Relaxed structures: In3AlAs4

One point defect at a time was put into In3AlAs4: As-on-Al antisite; In-on-Al antisite. The perfect cell has 32 atoms. Its lattice was held, and the atoms relaxed.

In3AlAs4 (P3m1), relaxed in r2SCAN+rVV10:
{"group": "P3m1", "cell": {"a": 4.213, "c": 13.896}, "sites": [["Al", "1b", "1/3", "2/3", 0.5], ["As", "1b", "1/3", "2/3", 0.1899], ["As", "1b", "1/3", "2/3", 0.6767], ["As", "1c", "2/3", "1/3", 0.448], ["As", "1c", "2/3", "1/3", 0.9336], ["In", "1b", "1/3", "2/3", 0.0007], ["In", "1c", "2/3", "1/3", 0.2575], ["In", "1c", "2/3", "1/3", 0.7445]]}

A neutral As-on-Al antisite in In3AlAs4 (P3m1), 32-atom cell, relaxed in r2SCAN:
{"group": "P3m1", "cell": {"a": 8.461, "c": 13.943}, "sites": [["Al", "3d", 0.5004, 0.0009, 0.5015], ["As", "1a", 0, 0, 0.1942], ["As", "1a", 0, 0, 0.4942], ["As", "1a", 0, 0, 0.6752], ["As", "1c", "2/3", "1/3", 0.4479], ["As", "1c", "2/3", "1/3", 0.9349], ["As", "3d", 0.1655, 0.3311, 0.9331], ["As", "3d", 0.1768, 0.3537, 0.4477], ["As", "3d", 0.5002, 0.0004, 0.1891], ["As", "3d", 0.501, 0.002, 0.6774], ["In", "1a", 0, 0, 0.0042], ["In", "1c", "2/3", "1/3", 0.257], ["In", "1c", "2/3", "1/3", 0.7469], ["In", "3d", 0.0012, 0.5006, 0.9998], ["In", "3d", 0.1675, 0.335, 0.7434], ["In", "3d", 0.1683, 0.3367, 0.2578]]}

A neutral As-on-Al antisite in In3AlAs4 (P3m1), 32-atom cell, relaxed in PBEsol:
{"group": "P3m1", "cell": {"a": 8.438, "c": 13.887}, "sites": [["Al", "3d", 0.5008, 0.0015, 0.5011], ["As", "1a", 0, 0, 0.1944], ["As", "1a", 0, 0, 0.4933], ["As", "1a", 0, 0, 0.6748], ["As", "1c", "2/3", "1/3", 0.4476], ["As", "1c", "2/3", "1/3", 0.9356], ["As", "3d", 0.1653, 0.3307, 0.9331], ["As", "3d", 0.176, 0.352, 0.4479], ["As", "3d", 0.5001, 0.0001, 0.1892], ["As", "3d", 0.5012, 0.0023, 0.6777], ["In", "1a", 0, 0, 0.0044], ["In", "1c", "2/3", "1/3", 0.2567], ["In", "1c", "2/3", "1/3", 0.7474], ["In", "3d", 0.0017, 0.5008, 0.9998], ["In", "3d", 0.1673, 0.3347, 0.7431], ["In", "3d", 0.1683, 0.3367, 0.258]]}

A neutral As-on-Al antisite in In3AlAs4 (P3m1), 32-atom cell, relaxed in r2SCAN+rVV10:
{"group": "P3m1", "cell": {"a": 8.426, "c": 13.896}, "sites": [["Al", "3d", 0.5007, 0.0013, 0.5015], ["As", "1a", 0, 0, 0.1944], ["As", "1a", 0, 0, 0.4935], ["As", "1a", 0, 0, 0.6746], ["As", "1c", "2/3", "1/3", 0.4478], ["As", "1c", "2/3", "1/3", 0.9352], ["As", "3d", 0.1654, 0.3307, 0.933], ["As", "3d", 0.1768, 0.3537, 0.4477], ["As", "3d", 0.5002, 0.0003, 0.1889], ["As", "3d", 0.5011, 0.0021, 0.6775], ["In", "1a", 0, 0, 0.0046], ["In", "1c", "2/3", "1/3", 0.2569], ["In", "1c", "2/3", "1/3", 0.7473], ["In", "3d", 0.0014, 0.5007, 0.9998], ["In", "3d", 0.1673, 0.3347, 0.7434], ["In", "3d", 0.1684, 0.3368, 0.258]]}

A neutral In-on-Al antisite in In3AlAs4 (P3m1), 32-atom cell, relaxed in r2SCAN:
{"group": "P3m1", "cell": {"a": 8.461, "c": 13.943}, "sites": [["Al", "3d", 0.0013, 0.5007, 0.5], ["As", "1a", 0, 0, 0.1906], ["As", "1a", 0, 0, 0.6871], ["As", "1c", "2/3", "1/3", 0.4492], ["As", "1c", "2/3", "1/3", 0.9322], ["As", "3d", 0.0004, 0.5002, 0.6766], ["As", "3d", 0.1672, 0.3343, 0.9353], ["As", "3d", 0.174, 0.3481, 0.4444], ["As", "3d", 0.5011, 0.0023, 0.1891], ["In", "1a", 0, 0, 0.0008], ["In", "1a", 0, 0, 0.4994], ["In", "1c", "2/3", "1/3", 0.2589], ["In", "1c", "2/3", "1/3", 0.7433], ["In", "3d", 0.1678, 0.3356, 0.255], ["In", "3d", 0.1682, 0.3363, 0.7466], ["In", "3d", 0.5007, 0.0015, 0.0006]]}

A neutral In-on-Al antisite in In3AlAs4 (P3m1), 32-atom cell, relaxed in PBEsol:
{"group": "P3m1", "cell": {"a": 8.438, "c": 13.887}, "sites": [["Al", "3d", 0.0011, 0.5006, 0.4996], ["As", "1a", 0, 0, 0.1905], ["As", "1a", 0, 0, 0.6872], ["As", "1c", "2/3", "1/3", 0.4494], ["As", "1c", "2/3", "1/3", 0.9323], ["As", "3d", 0.0004, 0.5002, 0.6768], ["As", "3d", 0.1672, 0.3344, 0.9354], ["As", "3d", 0.1738, 0.3475, 0.4443], ["As", "3d", 0.5012, 0.0024, 0.1892], ["In", "1a", 0, 0, 0.0007], ["In", "1a", 0, 0, 0.4993], ["In", "1c", "2/3", "1/3", 0.2591], ["In", "1c", "2/3", "1/3", 0.7433], ["In", "3d", 0.1677, 0.3355, 0.2548], ["In", "3d", 0.1682, 0.3365, 0.7466], ["In", "3d", 0.5008, 0.0015, 0.0006]]}

A neutral In-on-Al antisite in In3AlAs4 (P3m1), 32-atom cell, relaxed in r2SCAN+rVV10:
{"group": "P3m1", "cell": {"a": 8.426, "c": 13.896}, "sites": [["Al", "3d", 0.0011, 0.5006, 0.4999], ["As", "1a", 0, 0, 0.1905], ["As", "1a", 0, 0, 0.687], ["As", "1c", "2/3", "1/3", 0.4492], ["As", "1c", "2/3", "1/3", 0.9322], ["As", "3d", 0.0004, 0.5002, 0.6766], ["As", "3d", 0.1672, 0.3343, 0.9352], ["As", "3d", 0.174, 0.348, 0.4444], ["As", "3d", 0.5012, 0.0023, 0.189], ["In", "1a", 0, 0, 0.0009], ["In", "1a", 0, 0, 0.4993], ["In", "1c", "2/3", "1/3", 0.2591], ["In", "1c", "2/3", "1/3", 0.7435], ["In", "3d", 0.1678, 0.3356, 0.255], ["In", "3d", 0.1682, 0.3365, 0.7467], ["In", "3d", 0.5007, 0.0015, 0.0007]]}
